Computed properties of Hg6ZnS7 (I-4m2)

This crystal was derived from Cd6ZnS7 (I-4m2; itself made from CdS by substitution) by replacing Cd by Hg.

We optimised the atoms and lattice with plane-wave LDA in VASP, keeping the symmetry. We then ran r2SCAN (VASP) on the result. For comparison we relaxed it with the machine-learned potential MACE-MPA-0.

Computing times, on virtual CPUs of a shared server
Method | k-points | One run
LDA (VASP) | 7×7×7 | 3.9 min on 4 CPUs
r2SCAN (VASP) | 7×7×7 | 22 min on 12 CPUs
MACE-MPA-0 | n/a | under 1 s on 1 CPU
One run is the wall time to compute the 14-atom cell from scratch, at fixed geometry with those k-points, plus any analysis of its bands, orbitals and charges, which differs between methods.

Spin-orbit coupling is left out of the properties listed below, though the crystal holds Hg. The formation energy's elemental references include the S8 molecule.

data_Hg6ZnS7
_symmetry_space_group_name_H-M 'I-4m2'
_symmetry_Int_Tables_number 119
_cell_length_a 4.053
_cell_length_b 4.053
_cell_length_c 40.663
_cell_angle_alpha 90
_cell_angle_beta 90
_cell_angle_gamma 90
loop_
_atom_site_label
_atom_site_fract_x
_atom_site_fract_y
_atom_site_fract_z
S1 0 0.5 0.1026
S2 0.5 0 0.1763
S3 0 0.5 0.25
S4 0.5 0 0.0288
Zn1 0 0 0
Hg1 0 0 0.4342
Hg2 0 0 0.1395
Hg3 0 0 0.2868

Zn has 4 S at 2.34 Å; Hg has 4 S at 2.52 Å.

Band gap (eV): LDA gives 0.00, r2SCAN gives 0.11
Formation energy (eV/atom): LDA gives −0.327, MACE-MPA-0 gives −0.221
Volume per atom (Å³): LDA gives 23.86, MACE-MPA-0 gives 26.03
Bulk modulus (GPa): MACE-MPA-0 gives 50

It has no band gap in LDA. The force field Stillinger-Weber disagrees on the bulk modulus, giving 71 GPa.

At 0 K, MACE-MPA-0 finds no imaginary vibration in a supercell of 56 atoms.